Crystal record: SrSiN2 (P-6m2)

SrSiN2 was modelled from PbSiN2 (P-6m2; itself made from BN by substitution) by replacing Pb by Sr.

VASP relaxed the cell in rev-vdW-DF2, with PBE PAW potentials (N, Si, Sr_sv), a 520 eV cutoff, Gaussian smearing of 0.1 eV.

Computing times, on virtual CPUs of a shared server
Method | k-points | One run
rev-vdW-DF2 (VASP) | 12×12×6 | 2.5 min on 1 CPU
r2SCAN+rVV10 (VASP) | 12×12×6 | 5.2 min on 2 CPUs
One run is the wall time to compute the 4-atom cell from scratch, at fixed geometry with those k-points, plus any analysis of its bands, orbitals and charges, which differs between methods.

A machine-learned potential finds that this structure, once disturbed, distorts and gains at least 1719 meV per atom. The density of states is a broadened average over interpolated bands, and can be 20% or more from the value at the Fermi level itself. The Fermi velocity is from interpolated bands, which at times puts it 10 to 20% too low.

The crystal is hexagonal, P-6m2 (No. 187), with a = 3.683 Å, c = 7.157 Å. Its sites are N 1e (2/3, 1/3, 0), 1d (1/3, 2/3, 1/2); Si 1b (0, 0, 1/2); Sr 1a (0, 0, 0).

In rev-vdW-DF2 it is unstable against its elements.

Formation energy (eV/atom): rev-vdW-DF2 gives 0.901
Volume per atom (Å³): rev-vdW-DF2 gives 21.02
Density of states at E_F (states/eV per atom): rev-vdW-DF2 gives 0.52
Mean Fermi velocity (10⁵ m/s): rev-vdW-DF2 gives 4.7

It has no band gap in rev-vdW-DF2.

A sample of this composition has been made, with a cell that fits P21/c (Gál et al., 2004).